Relaxed structures: NbPdSi

Films of NbPdSi with (110) faces were cut to different thicknesses. Each has the bulk's composition, and bare surfaces. The in-plane lattice was held at the bulk's, and all atoms relaxed.

The (110) surface of NbPdSi (Pnma), 4.9 Å film, relaxed in r2SCAN:
18
Lattice="7.4722 0 0 0 7.4526 0 0 0 17.6743" pbc="T T F"
Si 2.704 6.525 6.986
Si 6.648 0.998 7.148
Pd 7.255 3.349 7.148
Nb 0.165 6.11 7.149
Pd 2.302 4.231 7.541
Pd 4.55 0.225 8.004
Nb 1.617 1.183 8.078
Si 3.865 2.642 8.328
Nb 5.007 5.028 8.297
Si 7.42 4.811 9.346
Nb 6.278 2.425 9.378
Nb 2.196 6.27 9.596
Pd 6.736 7.228 9.67
Pd 1.511 3.222 10.134
Nb 3.648 1.343 10.526
Pd 4.03 4.104 10.526
Si 4.637 6.454 10.526
Si 1.109 0.928 10.689

The (110) surface of NbPdSi (Pnma), 4.9 Å film, relaxed in PBEsol:
18
Lattice="7.4205 0 0 0 7.4076 0 0 0 17.6743" pbc="T T F"
Si 2.663 6.496 7.015
Si 6.599 1.014 7.136
Pd 7.185 3.353 7.176
Nb 0.142 6.068 7.195
Pd 2.265 4.202 7.545
Pd 4.517 0.224 8.015
Nb 1.595 1.222 8.072
Si 3.863 2.631 8.271
Nb 4.965 5.012 8.286
Nb 6.242 2.396 9.388
Si 7.344 4.777 9.403
Nb 2.192 6.186 9.603
Pd 6.69 7.183 9.66
Pd 1.522 3.206 10.129
Nb 3.645 1.34 10.479
Pd 4.022 4.055 10.498
Si 4.609 6.393 10.538
Si 1.124 0.912 10.659

The (110) surface of NbPdSi (Pnma), 6.5 Å film, relaxed in r2SCAN:
24
Lattice="7.4722 0 0 0 7.4526 0 0 0 19.2918" pbc="T T F"
Nb 0.546 6.349 6.825
Pd 7.317 3.119 7.015
Si 3.045 6.455 7.02
Si 6.545 0.923 7.215
Pd 2.333 4.208 7.493
Nb 1.658 1.105 8.075
Pd 4.456 0.423 8.324
Nb 4.94 5.11 8.433
Si 3.803 2.783 8.642
Si 0.074 4.709 8.685
Pd 6.906 7.072 9.292
Nb 6.251 2.46 9.621
Nb 2.252 6.187 9.671
Pd 1.596 3.345 10
Si 0.957 0.982 10.606
Si 4.699 6.51 10.65
Nb 3.562 1.384 10.859
Pd 4.047 4.149 10.967
Nb 6.844 4.831 11.217
Pd 6.169 0.481 11.799
Si 1.957 4.649 12.077
Si 5.458 2.729 12.272
Pd 1.185 6.845 12.277
Nb 0.484 2.622 12.467

The (110) surface of NbPdSi (Pnma), 6.5 Å film, relaxed in PBEsol:
24
Lattice="7.4205 0 0 0 7.4076 0 0 0 19.2918" pbc="T T F"
Nb 0.504 6.268 6.849
Pd 7.226 3.128 7.045
Si 3.003 6.429 7.033
Si 6.47 0.919 7.228
Pd 2.301 4.179 7.5
Nb 1.619 1.122 8.051
Pd 4.398 0.418 8.374
Nb 4.91 5.08 8.385
Si 3.777 2.76 8.65
Si 0.071 4.681 8.735
Pd 6.841 7.025 9.293
Nb 6.219 2.437 9.625
Nb 2.224 6.14 9.667
Pd 1.602 3.321 9.998
Si 0.952 0.977 10.557
Si 4.666 6.464 10.642
Nb 3.533 1.377 10.907
Pd 4.045 4.122 10.917
Nb 6.824 4.825 11.241
Pd 6.143 0.475 11.792
Si 1.973 4.623 12.064
Pd 1.217 6.832 12.247
Si 5.441 2.725 12.259
Nb 0.519 2.565 12.443

The (110) surface of NbPdSi (Pnma), 8.1 Å film, relaxed in r2SCAN:
30
Lattice="7.4722 0 0 0 7.4526 0 0 0 20.9092" pbc="T T F"
Nb 0.596 6.349 6.783
Pd 7.213 3.171 7.032
Si 3.098 6.422 7.044
Si 6.494 0.902 7.182
Pd 2.308 4.166 7.562
Nb 1.622 1.084 7.991
Nb 4.99 5.038 8.272
Pd 4.396 0.485 8.41
Si 0.141 4.717 8.741
Si 3.772 2.768 8.781
Pd 6.909 7.029 9.209
Nb 6.273 2.46 9.583
Nb 2.223 6.214 9.696
Pd 1.593 3.284 10.071
Si 4.779 6.503 10.386
Si 0.94 0.949 10.524
Pd 4.127 4.169 10.838
Nb 3.496 1.238 11.213
Nb 6.919 4.993 11.327
Pd 6.282 0.424 11.7
Si 1.947 4.685 12.128
Si 5.579 2.736 12.168
Pd 1.323 6.967 12.499
Nb 0.729 2.414 12.637
Nb 4.098 6.368 12.919
Pd 3.412 3.286 13.347
Si 6.697 6.551 13.727
Si 2.622 1.031 13.865
Pd 5.979 4.281 13.877
Nb 5.123 1.104 14.127

The (110) surface of NbPdSi (Pnma), 8.1 Å film, relaxed in PBEsol:
30
Lattice="7.4205 0 0 0 7.4076 0 0 0 20.9092" pbc="T T F"
Nb 0.543 6.258 6.809
Pd 7.144 3.172 7.052
Si 3.038 6.4 7.058
Si 6.433 0.895 7.185
Pd 2.276 4.145 7.571
Nb 1.594 1.101 7.999
Nb 4.961 5.013 8.248
Pd 4.35 0.469 8.424
Si 3.74 2.749 8.773
Si 0.131 4.681 8.783
Pd 6.856 6.994 9.214
Nb 6.229 2.43 9.573
Nb 2.198 6.168 9.709
Pd 1.581 3.265 10.091
Si 4.743 6.457 10.385
Si 0.937 0.951 10.525
Pd 4.099 4.142 10.818
Nb 3.482 1.24 11.201
Nb 6.872 4.978 11.336
Pd 6.244 0.413 11.696
Si 5.548 2.727 12.126
Si 1.94 4.658 12.136
Pd 1.33 6.939 12.485
Nb 0.719 2.394 12.661
Nb 4.086 6.306 12.91
Pd 3.404 3.263 13.338
Si 6.668 6.512 13.725
Si 2.642 1.008 13.851
Pd 5.956 4.235 13.858
Nb 5.137 1.15 14.1

The (110) surface of NbPdSi (Pnma), 9.7 Å film, relaxed in r2SCAN:
36
Lattice="7.4722 0 0 0 7.4526 0 0 0 22.5267" pbc="T T F"
Nb 0.585 6.345 6.795
Pd 7.25 3.179 7.027
Si 3.093 6.434 7.023
Si 6.514 0.913 7.183
Pd 2.318 4.188 7.573
Nb 1.638 1.08 8.007
Nb 5.006 5.055 8.242
Pd 4.407 0.466 8.413
Si 3.771 2.762 8.744
Si 0.131 4.727 8.752
Pd 6.918 7.052 9.231
Nb 6.275 2.466 9.548
Nb 2.227 6.248 9.693
Pd 1.55 3.254 10.093
Si 4.817 6.504 10.414
Si 0.93 0.964 10.565
Pd 4.129 4.175 10.773
Nb 3.515 1.262 11.166
Nb 6.894 4.988 11.361
Pd 6.28 0.449 11.753
Si 2.007 4.69 11.962
Si 5.591 2.778 12.113
Pd 1.387 6.98 12.433
Nb 0.709 2.522 12.833
Nb 4.134 6.192 12.978
Pd 3.49 3.325 13.296
Si 2.806 1.001 13.774
Si 6.638 6.489 13.783
Pd 6.002 4.192 14.114
Nb 5.403 1.329 14.285
Nb 1.299 4.807 14.52
Pd 0.619 0.462 14.953
Si 3.895 4.64 15.343
Si 7.315 2.707 15.504
Pd 3.158 6.905 15.499
Nb 2.352 2.618 15.732

The (110) surface of NbPdSi (Pnma), 9.7 Å film, relaxed in PBEsol:
36
Lattice="7.4205 0 0 0 7.4076 0 0 0 22.5267" pbc="T T F"
Nb 0.523 6.254 6.829
Si 3.027 6.415 7.035
Pd 7.179 3.171 7.054
Si 6.442 0.903 7.192
Pd 2.284 4.169 7.577
Nb 1.601 1.096 8.019
Nb 4.97 5.036 8.223
Pd 4.353 0.451 8.43
Si 3.738 2.748 8.734
Si 0.113 4.688 8.797
Pd 6.858 7.016 9.245
Nb 6.22 2.435 9.552
Nb 2.196 6.203 9.702
Pd 1.541 3.239 10.101
Si 4.771 6.466 10.419
Si 0.916 0.964 10.566
Pd 4.106 4.149 10.761
Nb 3.49 1.267 11.155
Nb 6.847 4.971 11.372
Pd 6.23 0.446 11.766
Si 2 4.668 11.96
Si 5.566 2.762 12.108
Pd 1.375 6.943 12.426
Nb 0.721 2.499 12.825
Nb 4.116 6.139 12.974
Pd 3.479 3.312 13.282
Si 2.803 0.985 13.729
Si 6.598 6.452 13.792
Pd 5.984 4.154 14.097
Nb 5.367 1.332 14.304
Nb 1.316 4.799 14.508
Pd 0.632 0.465 14.95
Si 3.895 4.606 15.335
Si 7.31 2.711 15.492
Pd 3.158 6.875 15.473
Nb 2.393 2.551 15.698
